Relaxed structures: V2PBr

Hydrostatic pressure was applied to V2PBr. The atoms and the lattice relaxed at each pressure.

V2PBr (started in Amm2), at 2.5 GPa, spin-polarized, relaxed in PBE:
{"group": "Pmn2_1", "cell": {"a": 3.297, "b": 7.871, "c": 5.745}, "sites": [["Br", "2a", 0, 0.0834, 0.6838], ["P", "2a", 0, 0.4397, 0.3171], ["V", "2a", 0, 0.3546, 0.9183], ["V", "2a", 0, 0.6799, 0.0808]]}

V2PBr (started in Amm2), at 5 GPa, relaxed in PBE:
{"group": "Pmn2_1", "cell": {"a": 3.241, "b": 6.581, "c": 5.851}, "sites": [["Br", "2a", 0, 0.9908, 0.6662], ["P", "2a", 0, 0.4382, 0.3238], ["V", "2a", 0, 0.3149, 0.9262], ["V", "2a", 0, 0.7139, 0.0838]]}

V2PBr (started in Amm2), at 10 GPa, spin-polarized, relaxed in PBE (doubtful):
{"group": "Pmn2_1", "cell": {"a": 3.192, "b": 6.576, "c": 5.518}, "sites": [["Br", "2a", 0, 0.9983, 0.6674], ["P", "2a", 0, 0.4972, 0.3335], ["V", "2a", 0, 0.2845, 0.9952], ["V", "2a", 0, 0.7161, 0.0038]]}
